Crystal record: Hf3ZrGe2Si6 (C2)

Hf3ZrGe2Si6 was built from Ti2GeSi3 (C2; itself made from TiSi2 by substitution) by replacing Ti by Hf, then replacing 25% of the Hf by Zr in an ordered pattern.

Method
The geometry is from PBEsol (GPAW, 550 eV cutoff) under symmetry constraints. Values from the machine-learned potential PET-OMat-S follow a separate relaxation.

Computing times, on virtual CPUs of a shared server
Method | k-points | One run
PBEsol (GPAW) | 6×5×5 | 4.9 min on 2 CPUs
r2SCAN (VASP) | 6×5×5 | not given
PET-OMat-S | n/a | under 1 s on 1 CPU
One run is the wall time to compute the 12-atom cell from scratch, at fixed geometry with those k-points, plus any analysis of its bands, orbitals and charges, which differs between methods.

The density of states is a broadened average over interpolated bands, and can be 20% or more from the value at the Fermi level itself.

Structure
The crystal is monoclinic (C2). Its primitive cell in POSCAR format:
Hf3ZrGe2Si6
1.0
-5.062 0 0.0004
-0.0003 -4.3164 4.4711
-0.0003 4.3164 4.4711
Si Zr Hf Ge
6 1 3 2
Direct
0.5 0.342 0.658
0 0.8408 0.1592
0.5 0.6553 0.3447
0 0.1565 0.8435
0.7503 0.8423 0.6567
0.2497 0.3433 0.1577
0.5 0.0011 0.9989
0 0.5012 0.4988
0.75 0.4999 0.0001
0.25 0.9999 0.5001
0.7502 0.1591 0.3416
0.2498 0.6584 0.8409

Properties
Method | Formation energy (eV/atom) | Volume per atom (Å³) | Bulk modulus (GPa) | Density of states within 0.4 eV of E_F (states/eV per atom)
PBEsol | −0.606 | 16.28 | n/a | 0.31
PET-OMat-S | −0.476 | 16.80 | 124 | n/a

It has no band gap in PBEsol.

Stability
At 0 K, PET-OMat-S finds no imaginary vibration in a supercell of 24 atoms.